Relaxed structures: WIr7

One point defect at a time was put into WIr7: Ir-on-W antisite; W-on-Ir antisite (next to 12 Ir). The perfect cell has 32 atoms. Its lattice was held, and the atoms relaxed.

WIr7 (Fm-3m), relaxed in OFR2 (VASP):
{"group": "Fm-3m", "cell": {"a": 7.701}, "sites": [["Ir", "4b", 0, 0, 0.5], ["Ir", "24d", 0, 0.25, 0.25], ["W", "4a", 0, 0, 0]]}

A neutral Ir-on-W antisite in WIr7 (Fm-3m), 32-atom cell, relaxed in r2SCAN (VASP):
{"group": "Pm-3m", "cell": {"a": 7.728}, "sites": [["Ir", "1a", 0, 0, 0], ["Ir", "1b", 0.5, 0.5, 0.5], ["Ir", "3d", 0, 0, 0.5], ["Ir", "12i", 0, 0.2513, 0.2513], ["Ir", "12j", 0.2505, 0.2505, 0.5], ["W", "3c", 0, 0.5, 0.5]]}

A neutral Ir-on-W antisite in WIr7 (Fm-3m), 32-atom cell, relaxed in PBEsol (VASP):
{"group": "Pm-3m", "cell": {"a": 7.691}, "sites": [["Ir", "1a", 0, 0, 0], ["Ir", "1b", 0.5, 0.5, 0.5], ["Ir", "3d", 0, 0, 0.5], ["Ir", "12i", 0, 0.251, 0.251], ["Ir", "12j", 0.2504, 0.2504, 0.5], ["W", "3c", 0, 0.5, 0.5]]}

A neutral Ir-on-W antisite in WIr7 (Fm-3m), 32-atom cell, relaxed in OFR2 (VASP):
{"group": "Pm-3m", "cell": {"a": 7.701}, "sites": [["Ir", "1a", 0, 0, 0], ["Ir", "1b", 0.5, 0.5, 0.5], ["Ir", "3d", 0, 0, 0.5], ["Ir", "12i", 0, 0.2512, 0.2512], ["Ir", "12j", 0.2505, 0.2505, 0.5], ["W", "3c", 0, 0.5, 0.5]]}

A neutral W-on-Ir antisite (next to 12 Ir) in WIr7 (Fm-3m), 32-atom cell, relaxed in r2SCAN (VASP):
{"group": "Pm-3m", "cell": {"a": 7.728}, "sites": [["Ir", "3d", 0, 0, 0.5], ["Ir", "12i", 0, 0.25, 0.25], ["Ir", "12j", 0.2512, 0.2512, 0.5], ["W", "1a", 0, 0, 0], ["W", "1b", 0.5, 0.5, 0.5], ["W", "3c", 0, 0.5, 0.5]]}

A neutral W-on-Ir antisite (next to 12 Ir) in WIr7 (Fm-3m), 32-atom cell, relaxed in PBEsol (VASP):
{"group": "Pm-3m", "cell": {"a": 7.691}, "sites": [["Ir", "3d", 0, 0, 0.5], ["Ir", "12i", 0, 0.2499, 0.2499], ["Ir", "12j", 0.251, 0.251, 0.5], ["W", "1a", 0, 0, 0], ["W", "1b", 0.5, 0.5, 0.5], ["W", "3c", 0, 0.5, 0.5]]}

A neutral W-on-Ir antisite (next to 12 Ir) in WIr7 (Fm-3m), 32-atom cell, relaxed in OFR2 (VASP):
{"group": "Pm-3m", "cell": {"a": 7.701}, "sites": [["Ir", "3d", 0, 0, 0.5], ["Ir", "12i", 0, 0.25, 0.25], ["Ir", "12j", 0.2511, 0.2511, 0.5], ["W", "1a", 0, 0, 0], ["W", "1b", 0.5, 0.5, 0.5], ["W", "3c", 0, 0.5, 0.5]]}
